Relaxed structures: BaFe2As2

Films of BaFe2As2 with (100) faces were cut to different thicknesses. Each has the bulk's composition, and bare surfaces. The in-plane lattice was held at the bulk's, and all atoms relaxed.

The (100) surface of BaFe2As2 (I4/mmm), 5.9 Å film, relaxed in PBEsol (doubtful):
15
Lattice="12.3518 0 0 0 3.901 0 0 0 16.9013" pbc="T T F"
As 2.435 1.95 6.344
Ba 6.176 1.95 6.27
As 9.917 1.95 6.344
Fe 2.979 0 7.135
Fe 9.372 0 7.135
Ba 0 0 8.451
As 4.806 0 8.451
As 7.546 0 8.451
Fe 3.557 1.95 8.451
Fe 8.795 1.95 8.451
Fe 2.979 0 9.766
Fe 9.372 0 9.766
As 2.435 1.95 10.558
Ba 6.176 1.95 10.631
As 9.917 1.95 10.558

The (100) surface of BaFe2As2 (I4/mmm), 7.8 Å film, relaxed in PBEsol (doubtful):
20
Lattice="12.3518 0 0 0 3.901 0 0 0 18.8519" pbc="T T F"
As 2.803 1.95 6.65
As 9.549 1.95 6.65
Ba 6.176 1.95 6.801
Ba 0 0 7.3
Fe 3.483 0 7.469
Fe 8.869 0 7.469
Fe 3.644 1.95 8.949
Fe 8.708 1.95 8.949
As 4.774 0 9.327
As 7.577 0 9.327
As 1.401 1.95 9.525
As 10.95 1.95 9.525
Fe 2.532 0 9.903
Fe 9.82 0 9.903
Fe 2.693 1.95 11.383
Fe 9.659 1.95 11.383
Ba 6.176 1.95 11.551
Ba 0 0 12.051
As 3.373 0 12.202
As 8.979 0 12.202

The (100) surface of BaFe2As2 (I4/mmm), 9.8 Å film, relaxed in PBEsol (doubtful):
25
Lattice="12.3518 0 0 0 3.901 0 0 0 20.8026" pbc="T T F"
As 2.109 1.95 6.394
As 10.243 1.95 6.394
Ba 6.176 1.95 6.471
Fe 3.173 0 6.67
Fe 9.179 0 6.67
Ba 0 0 8.193
As 4.364 0 8.541
As 7.988 0 8.541
Fe 3.123 1.95 8.46
Fe 9.229 1.95 8.46
Fe 3.064 0 10.401
Fe 9.287 0 10.401
As 1.862 1.95 10.401
Ba 6.176 1.95 10.401
As 10.489 1.95 10.401
As 4.364 0 12.262
As 7.988 0 12.262
Fe 3.123 1.95 12.342
Fe 9.229 1.95 12.342
Ba 0 0 12.609
Fe 3.173 0 14.133
Fe 9.179 0 14.133
Ba 6.176 1.95 14.332
As 2.109 1.95 14.409
As 10.243 1.95 14.409

The (100) surface of BaFe2As2 (I4/mmm), 11.7 Å film, relaxed in PBEsol (doubtful):
30
Lattice="12.3518 0 0 0 3.901 0 0 0 22.7532" pbc="T T F"
As 2.257 1.95 6.396
Ba 6.176 1.95 6.399
As 10.095 1.95 6.396
Fe 3.322 0 6.725
Fe 9.029 0 6.725
Ba 0 0 8.009
Fe 3.282 1.95 8.465
Fe 9.07 1.95 8.465
As 4.507 0 8.608
As 7.845 0 8.608
As 1.935 1.95 10.3
As 10.417 1.95 10.3
Fe 3.147 0 10.423
Fe 9.205 0 10.423
Ba 6.176 1.95 10.658
Ba 0 0 12.095
Fe 3.029 1.95 12.33
Fe 9.323 1.95 12.33
As 4.241 0 12.453
As 8.111 0 12.453
As 1.669 1.95 14.145
As 10.683 1.95 14.145
Fe 2.894 0 14.288
Fe 9.458 0 14.288
Ba 6.176 1.95 14.744
Fe 2.853 1.95 16.028
Fe 9.498 1.95 16.028
Ba 0 0 16.354
As 3.919 0 16.358
As 8.433 0 16.358
